Relaxed structures: V4Ni3

In V4Ni3, a fraction x of the Ni atoms was replaced by Pd. Every composition used one cell of 7 atoms with 3 of these sites, and the atoms and the lattice relaxed.

V4Ni3 (P6/mmm), relaxed in HSE06:
{"group": "P6/mmm", "cell": {"a": 4.62, "c": 4.466}, "sites": [["Ni", "3g", 0, 0.5, 0.5], ["V", "2c", "1/3", "2/3", 0], ["V", "2e", 0, 0, 0.231]]}

V4Ni3 (P6/mmm), relaxed in HISS+SOC:
{"group": "P6/mmm", "cell": {"a": 4.622, "c": 4.407}, "sites": [["Ni", "3g", 0, 0.5, 0.5], ["V", "2c", "1/3", "2/3", 0], ["V", "2e", 0, 0, 0.2291]]}

V4Ni2Pd (Cmmm), relaxed in PBEsol (doubtful: the result may have an error that comes from the set-up or the analysis):
{"group": "Cmmm", "cell": {"a": 4.699, "b": 8.282, "c": 4.503}, "sites": [["Ni", "4f", 0.25, 0.25, 0.5], ["Pd", "2c", 0, 0.5, 0.5], ["V", "4i", 0, 0.3261, 0], ["V", "4k", 0, 0, 0.2308]]}

V4Ni2Pd (Cmmm), relaxed in r2SCAN+rVV10 (doubtful: the result may have an error that comes from the set-up or the analysis):
{"group": "Cmmm", "cell": {"a": 4.705, "b": 8.296, "c": 4.519}, "sites": [["Ni", "4f", 0.25, 0.25, 0.5], ["Pd", "2c", 0, 0.5, 0.5], ["V", "4i", 0, 0.326, 0], ["V", "4k", 0, 0, 0.2302]]}

V4Ni2Pd (Cmmm), relaxed in HSE06 (doubtful: the result may have an error that comes from the set-up or the analysis):
{"group": "Cmmm", "cell": {"a": 4.69, "b": 8.314, "c": 4.52}, "sites": [["Ni", "4f", 0.25, 0.25, 0.5], ["Pd", "2c", 0, 0.5, 0.5], ["V", "4i", 0, 0.3244, 0], ["V", "4k", 0, 0, 0.2245]]}

V4Ni2Pd (Cmmm), relaxed in HISS+SOC (doubtful: the result may have an error that comes from the set-up or the analysis):
{"group": "Cmmm", "cell": {"a": 4.655, "b": 8.38, "c": 4.505}, "sites": [["Ni", "4f", 0.25, 0.25, 0.5], ["Pd", "2c", 0, 0.5, 0.5], ["V", "4i", 0, 0.3232, 0], ["V", "4k", 0, 0, 0.2204]]}

V4NiPd2 (Cmmm), relaxed in PBEsol (doubtful: the result may have an error that comes from the set-up or the analysis):
{"group": "Cmmm", "cell": {"a": 4.954, "b": 8.275, "c": 4.538}, "sites": [["Ni", "2c", 0, 0.5, 0.5], ["Pd", "4f", 0.25, 0.25, 0.5], ["V", "4i", 0, 0.3428, 0], ["V", "4k", 0, 0, 0.2262]]}

V4NiPd2 (Cmmm), relaxed in r2SCAN+rVV10 (doubtful: the result may have an error that comes from the set-up or the analysis):
{"group": "Cmmm", "cell": {"a": 4.966, "b": 8.286, "c": 4.558}, "sites": [["Ni", "2c", 0, 0.5, 0.5], ["Pd", "4f", 0.25, 0.25, 0.5], ["V", "4i", 0, 0.3433, 0], ["V", "4k", 0, 0, 0.225]]}

V4NiPd2 (Cmmm), relaxed in HSE06 (doubtful: the result may have an error that comes from the set-up or the analysis):
{"group": "Cmmm", "cell": {"a": 4.998, "b": 8.253, "c": 4.565}, "sites": [["Ni", "2c", 0, 0.5, 0.5], ["Pd", "4f", 0.25, 0.25, 0.5], ["V", "4i", 0, 0.3522, 0], ["V", "4k", 0, 0, 0.2187]]}

V4NiPd2 (Cmmm), relaxed in HISS+SOC (doubtful: the result may have an error that comes from the set-up or the analysis):
{"group": "Cmmm", "cell": {"a": 5.019, "b": 8.271, "c": 4.537}, "sites": [["Ni", "2c", 0, 0.5, 0.5], ["Pd", "4f", 0.25, 0.25, 0.5], ["V", "4i", 0, 0.362, 0], ["V", "4k", 0, 0, 0.2142]]}

V4Pd3 (P6/mmm), relaxed in PBEsol:
{"group": "P6/mmm", "cell": {"a": 4.991, "c": 4.569}, "sites": [["Pd", "3g", 0, 0.5, 0.5], ["V", "2c", "1/3", "2/3", 0], ["V", "2e", 0, 0, 0.2232]]}

V4Pd3 (P6/mmm), relaxed in r2SCAN+rVV10:
{"group": "P6/mmm", "cell": {"a": 5.002, "c": 4.591}, "sites": [["Pd", "3g", 0, 0.5, 0.5], ["V", "2c", "1/3", "2/3", 0], ["V", "2e", 0, 0, 0.2215]]}

V4Pd3 (P6/mmm), relaxed in HSE06:
{"group": "P6/mmm", "cell": {"a": 5.014, "c": 4.569}, "sites": [["Pd", "3g", 0, 0.5, 0.5], ["V", "2c", "1/3", "2/3", 0], ["V", "2e", 0, 0, 0.2156]]}

V4Pd3 (P6/mmm), relaxed in HISS+SOC:
{"group": "P6/mmm", "cell": {"a": 5.138, "c": 4.508}, "sites": [["Pd", "3g", 0, 0.5, 0.5], ["V", "2c", "1/3", "2/3", 0], ["V", "2e", 0, 0, 0.2044]]}
